TmMn2C2 (Fddd)

The starting structure is that of NdOs2B2 (Fddd), with Nd replaced by Tm, Os replaced by Mn, and B replaced by C.

VASP relaxed the atoms and the lattice in PBE, with PBE PAW potentials (C, Mn_pv, Tm_3), a 520 eV cutoff, Gaussian smearing of 0.1 eV and 6×6×6 k-points along the computed cell's own vectors. The spins are collinear and spin–orbit coupling is left out, so no moment has an orbital part. An atom's moment is the part within a sphere round it, so the atoms' moments needn't add up to the cell's. In a test, a search of spin orders like the one below ended with antiparallel spins for three in four known antiferromagnets, and with parallel ones for seven in eight ferromagnets.

Computing times, on virtual CPUs of a shared server
Method | k-points | Work | Runs | Total CPU time
PBE (VASP) | 6×6×6 | 1 cell of 10 atoms, relaxed | 5 | 4.3 h
A total includes any relaxation, mostly from another method's geometry, and further runs for band edges, spin states, other properties or references, whose cells and meshes can differ.

The 4f electrons of Tm are frozen in the core, as in Tm³⁺, so no computed moment includes theirs. By Hund's rules the free ion has 7 μB, from spin and orbit together, and a crystal's field can lower that. The PBE formation energy is against the pure elements, each relaxed by the same method, and has no fitted corrections. In a test on known compounds, such values lay typically 0.05 eV per atom from measured enthalpies, and over 0.18 in one case of ten. It doesn't show whether the crystal is stable against other compounds.

The crystal is orthorhombic (Fddd). Its 10-atom cell in POSCAR format:
TmMn2C2
1.0
0 4.1394 4.4045
3.1035 0 4.4045
3.1035 4.1394 0
C Mn Tm
4 4 2
Direct
0.3057 0.6943 0.3057
0.6943 0.3057 0.6943
0.5557 0.9443 0.5557
0.9443 0.5557 0.9443
0.6364 0.6364 0.3636
0.3636 0.3636 0.6364
0.6136 0.6136 0.8864
0.8864 0.8864 0.6136
0 0 0
0.25 0.25 0.25

Spin moments in μB, without the 4f electrons of Tm, in the same order of atoms:
PBE: −0.01 −0.01 −0.01 −0.01 0.21 0.21 0.21 0.21 −0.02 −0.02

Net spin moment of the 10-atom cell, without the 4f electrons of Tm: PBE gives 0.75 μB
Formation energy: PBE gives −0.302 eV/atom
Volume: PBE gives 11.32 Å³ per atom

In PBE the state given has parallel spins, and no gap or one of under 0.1 eV. Its spins started with sizes of 4 μB on Mn. The crystal was first relaxed from a start with parallel spins, and two other patterns of signs were then tried at that geometry. The first state is the one given. The nearest other had no atom with a moment of 0.1 μB or more, with a net moment of 0.00 μB for this cell, and lay within 1 meV per atom of Mn of it, above or below. So small a difference leaves the true order open. The relaxation kept the symmetry of the atoms and their starting spins. Any distortions of under 0.02 Å were then averaged out.